Relaxed structures: AuGa

The outermost plane of Ga on both faces of a (001) film of AuGa was replaced by Al, Zn or Sn. The film has 16 atoms in its cell. They relaxed, at the in-plane lattice that an earlier step gave it.

A (001) film of AuGa, about 13 Å thick, relaxed in PBEsol (GPAW):
16
Lattice="6.077 0 0 0 3.6419 0 0 0 24.7104" pbc="T T F"
Ga 4.783 2.731 6.692
Au 3.007 0.91 7.218
Au 0.11 0.91 7.895
Ga 1.887 2.731 8.643
Ga 4.208 0.91 9.651
Au 6.027 2.731 10.411
Au 2.973 2.731 11.095
Ga 1.127 0.91 11.88
Ga 4.95 2.731 12.83
Au 3.104 0.91 13.615
Au 0.05 0.91 14.3
Ga 1.869 2.731 15.06
Ga 4.19 0.91 16.067
Au 5.967 2.731 16.815
Au 3.07 2.731 17.492
Ga 1.294 0.91 18.019

A (001) film of AuGa, about 13 Å thick, with Al for the outermost Ga, relaxed in PBEsol (GPAW):
16
Lattice="6.077 0 0 0 3.6419 0 0 0 24.3292" pbc="T T F"
Al 4.788 2.731 6.662
Au 3.031 0.91 6.978
Au 0.138 0.91 7.722
Ga 1.945 2.731 8.458
Ga 4.197 0.91 9.484
Au 6.042 2.731 10.197
Au 2.969 2.731 10.939
Ga 1.103 0.91 11.697
Ga 4.974 2.731 12.632
Au 3.108 0.91 13.39
Au 0.035 0.91 14.132
Ga 1.88 2.731 14.845
Ga 4.131 0.91 15.871
Au 5.939 2.731 16.607
Au 3.046 2.731 17.352
Al 1.289 0.91 17.667

A (001) film of AuGa, about 13 Å thick, with Zn for the outermost Ga, relaxed in PBEsol (GPAW):
16
Lattice="6.077 0 0 0 3.6419 0 0 0 24.3292" pbc="T T F"
Zn 4.878 2.731 6.68
Au 3.149 0.91 7.109
Au 0.187 0.91 7.8
Ga 1.946 2.731 8.42
Ga 4.254 0.91 9.544
Au 6.071 2.731 10.211
Au 2.968 2.731 10.915
Ga 1.128 0.91 11.695
Ga 4.949 2.731 12.634
Au 3.109 0.91 13.414
Au 0.006 0.91 14.118
Ga 1.823 2.731 14.786
Ga 4.131 0.91 15.909
Au 5.89 2.731 16.529
Au 2.928 2.731 17.22
Zn 1.199 0.91 17.649

A (001) film of AuGa, about 13 Å thick, with Sn for the outermost Ga, relaxed in PBEsol (GPAW):
16
Lattice="6.077 0 0 0 3.6419 0 0 0 24.3292" pbc="T T F"
Sn 4.934 2.731 6.068
Au 3.055 0.91 7.08
Au 0.096 0.91 7.796
Ga 1.903 2.731 8.444
Ga 4.18 0.91 9.488
Au 6.035 2.731 10.22
Au 2.959 2.731 10.932
Ga 1.13 0.91 11.685
Ga 4.947 2.731 12.645
Au 3.118 0.91 13.397
Au 0.042 0.91 14.11
Ga 1.897 2.731 14.842
Ga 4.174 0.91 15.885
Au 5.981 2.731 16.533
Au 3.022 2.731 17.249
Sn 1.143 0.91 18.262
